Relaxed structures: InAs

In strained InAs, one In atom in 16 was replaced by Fe or Cd. All runs used one cell of 32 atoms, in which the atoms and the lattice normal to the strained plane relaxed.

InAs (R-3m), under +0.8% of biaxial strain in the (111) plane, relaxed in PBEsol (VASP):
{"group": "R-3m", "cell": {"a": 4.03, "c": 9.686}, "sites": [["As", "3a", 0, 0, 0], ["In", "3b", 0, 0, 0.5]]}

Fe substituting for In in InAs (R-3m), under +0.8% of biaxial strain in the (111) plane, 1 in 16, relaxed in PBEsol (VASP):
32
Lattice="0.0005 -0.0003 9.6237 0.0002 -9.3075 3.2082 8.0603 -4.6536 -3.2074" pbc="T T T"
As 8.055 -4.651 -3.187
As 2.06 -3.495 -0.016
As 8.01 -6.656 0.22
As 6.462 -3.731 0.302
In 8.046 -11.594 1.605
In 5.995 -8.124 1.609
In 4.056 -4.625 1.604
In 1.993 -1.151 1.589
In 0.049 -4.534 1.69
As 6.437 -5.561 2.891
As 4.056 -9.344 3.192
As 8.047 -9.255 3.191
As 2.067 -5.841 3.199
As 3.933 -2.271 3.231
In 6.034 -10.507 4.812
In 8.043 -6.966 4.821
In 2.003 -3.518 4.81
In 6.011 -3.471 4.779
Fe 0.142 -0.082 4.763
In 3.951 -7.084 4.898
As 8.035 -12.102 6.099
As 1.738 -1.003 6.204
As 6.091 -8.177 6.407
As 4.059 -4.681 6.393
As 1.709 -8.263 6.635
In 3.934 -2.272 7.884
In 4.048 -9.284 8.018
In 1.973 -5.784 8.025
In 6.003 -5.825 8.021
As 6.083 -10.482 9.601
As 3.978 -6.996 9.607
In 1.994 -8.137 11.237

Cd substituting for In in InAs (R-3m), under +0.8% of biaxial strain in the (111) plane, 1 in 16, relaxed in PBEsol (VASP):
32
Lattice="-0.0051 0.0016 9.6483 -0.0017 -9.3069 3.2146 8.0622 -4.6542 -3.2209" pbc="T T T"
As 8.052 -4.65 -3.207
In 8.046 -9.302 -1.603
In 6.033 -5.811 -1.599
In 4.017 -2.322 -1.601
As 6.023 -10.471 0.01
As 4.016 -6.977 0.005
As 8.05 -6.994 -0.002
As 2.012 -3.484 0.003
As 6.046 -3.493 0.018
In 8.044 -11.632 1.615
In 2.001 -8.14 1.614
In 6.032 -8.137 1.614
In 4.015 -4.646 1.615
Cd 8.047 -4.65 1.613
In 1.995 -1.155 1.622
As 4.014 -9.316 3.218
As 8.048 -9.302 3.218
As 1.993 -5.819 3.221
As 6.002 -5.824 3.235
As 4.01 -2.319 3.227
In 6.028 -10.465 4.829
In 4.012 -6.975 4.831
In 8.046 -6.972 4.827
In 2.002 -3.485 4.834
In 6.036 -3.488 4.826
As 8.036 -11.608 6.444
As 2.024 -8.123 6.43
As 6.036 -8.132 6.436
As 4.02 -4.635 6.442
As 1.981 -1.148 6.436
In 4.013 -9.303 8.049
In 1.996 -5.812 8.049
